Crystal record: GdScIn (P63/mmc)

The starting structure is that of Sc2In (P6_3/mmc), with half of the Sc replaced by Gd in one ordered arrangement.

VASP relaxed the cell in PBEsol, with PBE PAW potentials (Sc_sv, In_d, Gd), a 500 eV cutoff, Gaussian smearing of 0.1 eV. That geometry also served for LAK (VASP). A copy was also relaxed with the machine-learned potential MACE-MPA-0.

Computing times, on virtual CPUs of a shared server
Method | k-points | One run
PBEsol (VASP) | 8×8×6 | 3.2 min on 16 CPUs
LAK (VASP) | 8×8×6 | 9.8 min on 12 CPUs
MACE-MPA-0 | n/a | under 1 s on 1 CPU
One run is the wall time to compute the 6-atom cell from scratch, at fixed geometry with those k-points, plus any analysis of its bands, orbitals and charges, which differs between methods.

PBEsol: Without U the 4f levels lie too near the Fermi level. LAK: Without U the 4f levels lie too near the Fermi level. Bulk GdScIn was computed with parallel spins. At its relaxed geometry under PBEsol, one antiparallel start ends about 20 meV per magnetic atom higher, and no other order was tried. The k-mesh alone can make changes of about 3% in the density of states, so its trend here is hardly resolved.

data_GdScIn
_symmetry_space_group_name_H-M 'P63/mmc'
_symmetry_Int_Tables_number 194
_cell_length_a 5.212
_cell_length_b 5.212
_cell_length_c 6.429
_cell_angle_alpha 90
_cell_angle_beta 90
_cell_angle_gamma 120
loop_
_atom_site_label
_atom_site_fract_x
_atom_site_fract_y
_atom_site_fract_z
Sc1 0 0 0
In1 0.3333 0.6667 0.25
Gd1 0.6667 0.3333 0.25

Formation energy (eV/atom): PBEsol gives −0.384, MACE-MPA-0 gives −0.348
Spin moment per atom (μB): PBEsol gives 2.60, LAK gives 2.67
Volume per atom (Å³): PBEsol gives 25.21, MACE-MPA-0 gives 26.46
Bulk modulus (GPa): MACE-MPA-0 gives 56

It has no band gap in PBEsol, and the states at the Fermi level are mainly Sc d.

At 0 K, MACE-MPA-0 finds no imaginary vibration in a supercell of 48 atoms.